Relaxed structures: GaBN2

Hydrostatic pressure was applied to GaBN2. The atoms and the lattice relaxed at each pressure.

GaBN2 (P-62m), unstable to distortion according to a learned potential, relaxed in LDA (VASP):
{"group": "P-62m", "cell": {"a": 4.896, "c": 6.281}, "sites": [["B", "1a", 0, 0, 0], ["B", "2d", "1/3", "2/3", 0.5], ["Ga", "1b", 0, 0, 0.5], ["Ga", "2c", "1/3", "2/3", 0], ["N", "3f", 0, 0.714, 0], ["N", "3g", 0, 0.3877, 0.5]]}

GaBN2 (P-62m), at 0.5 GPa, relaxed in r2SCAN+rVV10 (VASP):
{"group": "P-62m", "cell": {"a": 4.925, "c": 6.343}, "sites": [["B", "1a", 0, 0, 0], ["B", "2d", "1/3", "2/3", 0.5], ["Ga", "1b", 0, 0, 0.5], ["Ga", "2c", "1/3", "2/3", 0], ["N", "3f", 0, 0.7145, 0], ["N", "3g", 0, 0.3882, 0.5]]}

GaBN2 (P-62m), at 0.5 GPa, relaxed in rev-vdW-DF2 (Quantum ESPRESSO):
{"group": "P-62m", "cell": {"a": 4.947, "c": 6.435}, "sites": [["B", "1a", 0, 0, 0], ["B", "2d", "1/3", "2/3", 0.5], ["Ga", "1b", 0, 0, 0.5], ["Ga", "2c", "1/3", "2/3", 0], ["N", "3f", 0, 0.7146, 0], ["N", "3g", 0, 0.3884, 0.5]]}

GaBN2 (P-62m), at 0.5 GPa, relaxed in LDA (VASP):
{"group": "P-62m", "cell": {"a": 4.894, "c": 6.201}, "sites": [["B", "1a", 0, 0, 0], ["B", "2d", "1/3", "2/3", 0.5], ["Ga", "1b", 0, 0, 0.5], ["Ga", "2c", "1/3", "2/3", 0], ["N", "3f", 0, 0.7141, 0], ["N", "3g", 0, 0.3877, 0.5]]}

GaBN2 (P-62m), at 1 GPa, relaxed in r2SCAN+rVV10 (VASP):
{"group": "P-62m", "cell": {"a": 4.923, "c": 6.266}, "sites": [["B", "1a", 0, 0, 0], ["B", "2d", "1/3", "2/3", 0.5], ["Ga", "1b", 0, 0, 0.5], ["Ga", "2c", "1/3", "2/3", 0], ["N", "3f", 0, 0.7146, 0], ["N", "3g", 0, 0.3883, 0.5]]}

GaBN2 (P-62m), at 1 GPa, relaxed in rev-vdW-DF2 (Quantum ESPRESSO):
{"group": "P-62m", "cell": {"a": 4.944, "c": 6.353}, "sites": [["B", "1a", 0, 0, 0], ["B", "2d", "1/3", "2/3", 0.5], ["Ga", "1b", 0, 0, 0.5], ["Ga", "2c", "1/3", "2/3", 0], ["N", "3f", 0, 0.7146, 0], ["N", "3g", 0, 0.3885, 0.5]]}

GaBN2 (P-62m), at 1 GPa, relaxed in LDA (VASP):
{"group": "P-62m", "cell": {"a": 4.891, "c": 6.133}, "sites": [["B", "1a", 0, 0, 0], ["B", "2d", "1/3", "2/3", 0.5], ["Ga", "1b", 0, 0, 0.5], ["Ga", "2c", "1/3", "2/3", 0], ["N", "3f", 0, 0.7141, 0], ["N", "3g", 0, 0.3878, 0.5]]}

GaBN2 (P-62m), at 2 GPa, relaxed in r2SCAN+rVV10 (VASP):
{"group": "P-62m", "cell": {"a": 4.918, "c": 6.154}, "sites": [["B", "1a", 0, 0, 0], ["B", "2d", "1/3", "2/3", 0.5], ["Ga", "1b", 0, 0, 0.5], ["Ga", "2c", "1/3", "2/3", 0], ["N", "3f", 0, 0.7146, 0], ["N", "3g", 0, 0.3885, 0.5]]}

GaBN2 (P-62m), at 2 GPa, relaxed in rev-vdW-DF2 (Quantum ESPRESSO):
{"group": "P-62m", "cell": {"a": 4.939, "c": 6.213}, "sites": [["B", "1a", 0, 0, 0], ["B", "2d", "1/3", "2/3", 0.5], ["Ga", "1b", 0, 0, 0.5], ["Ga", "2c", "1/3", "2/3", 0], ["N", "3f", 0, 0.7147, 0], ["N", "3g", 0, 0.3886, 0.5]]}

GaBN2 (P-62m), at 2 GPa, relaxed in LDA (VASP):
{"group": "P-62m", "cell": {"a": 4.887, "c": 6.015}, "sites": [["B", "1a", 0, 0, 0], ["B", "2d", "1/3", "2/3", 0.5], ["Ga", "1b", 0, 0, 0.5], ["Ga", "2c", "1/3", "2/3", 0], ["N", "3f", 0, 0.7142, 0], ["N", "3g", 0, 0.388, 0.5]]}
